Crystal record: MgCrSi (C2)

MgCrSi was derived from PbCrSi (C2; itself made from CrSi2 by substitution) by replacing Pb by Mg.

Method
We optimised the atoms and lattice with plane-wave PBEsol in VASP, keeping the symmetry.

Computing times, on virtual CPUs of a shared server
Method | k-points | One run
PBEsol (VASP) | 7×7×5 | 3.6 min on 6 CPUs
One run is the wall time to compute the 9-atom cell from scratch, at fixed geometry with those k-points, plus any analysis of its bands, orbitals and charges, which differs between methods.

A machine-learned potential finds that this structure, once disturbed, distorts and gains at least 22 meV per atom. The density of states is a broadened average over interpolated bands, and can be 20% or more from the value at the Fermi level itself. The spins were started parallel, and another order may lie lower.

Structure
data_MgCrSi
_symmetry_space_group_name_H-M 'C2'
_symmetry_Int_Tables_number 5
_cell_length_a 4.716
_cell_length_b 9.513
_cell_length_c 6.322
_cell_angle_alpha 90
_cell_angle_beta 101.13
_cell_angle_gamma 90
loop_
_atom_site_label
_atom_site_fract_x
_atom_site_fract_y
_atom_site_fract_z
Si1 0.3169 0.1103 0.328
Si2 0 0.1926 0
Cr1 0.1781 0.159 0.6731
Cr2 0 0.6016 0
Mg1 0.1976 0.3848 0.3516
Mg2 0 0.8975 0

Properties
Property | PBEsol
Formation energy (eV/atom) | 0.084
Spin moment per atom (μB) | 0.16
Volume per atom (Å³) | 15.46
Density of states at E_F (states/eV per atom) | 0.66

It has no band gap in PBEsol, and the states at the Fermi level are mainly Cr d. The machine-learned potential SevenNet-l3i5 has no result, as it relaxes the crystal to another structure.

Stability
In PBEsol it is unstable against its elements.